Relaxed structures: Mn2Al5

In Mn2Al5, one Mn atom in 8 was replaced by V or Cr. All runs used one cell of 28 atoms, in which the atoms and the lattice relaxed.

Mn2Al5 (R-3m), relaxed in PBEsol:
{"group": "R-3m", "cell": {"a": 4.175, "c": 18.568}, "sites": [["Al", "3a", 0, 0, 0], ["Al", "6c", 0, 0, 0.1395], ["Al", "6c", 0, 0, 0.4075], ["Mn", "6c", 0, 0, 0.2747]]}

V substituting for Mn in Mn2Al5 (R-3m), 1 in 8, spin-polarized, relaxed in PBEsol:
{"group": "R3m", "cell": {"a": 8.387, "c": 18.675}, "sites": [["Al", "3a", 0, 0, 0.1372], ["Al", "3a", 0, 0, 0.4094], ["Al", "3a", 0, 0, 0.5905], ["Al", "3a", 0, 0, 0.8589], ["Al", "3a", 0, 0, 0.9996], ["Al", "9b", 0.0026, 0.5013, 0.1402], ["Al", "9b", 0.0054, 0.5027, 0.8599], ["Al", "9b", 0.0077, 0.5039, 0.5923], ["Al", "9b", 0.1668, 0.3336, 0.7414], ["Al", "9b", 0.1685, 0.3369, 0.3342], ["Mn", "3a", 0, 0, 0.724], ["Mn", "9b", 0.001, 0.5005, 0.2753], ["Mn", "9b", 0.167, 0.3341, 0.0586], ["V", "3a", 0, 0, 0.275]]}

Cr substituting for Mn in Mn2Al5 (R-3m), 1 in 8, relaxed in PBEsol:
{"group": "R3m", "cell": {"a": 8.363, "c": 18.623}, "sites": [["Al", "3a", 0, 0, 0.0914], ["Al", "3a", 0, 0, 0.3598], ["Al", "3a", 0, 0, 0.4998], ["Al", "3a", 0, 0, 0.6384], ["Al", "3a", 0, 0, 0.9075], ["Al", "9b", 0, 0.5, 0.9078], ["Al", "9b", 0.0021, 0.5011, 0.64], ["Al", "9b", 0.0029, 0.5014, 0.0926], ["Al", "9b", 0.0039, 0.502, 0.3605], ["Al", "9b", 0.1669, 0.3338, 0.8335], ["Cr", "3a", 0, 0, 0.7742], ["Mn", "3a", 0, 0, 0.2245], ["Mn", "9b", 0.0003, 0.5002, 0.7751], ["Mn", "9b", 0.1667, 0.3334, 0.5588]]}
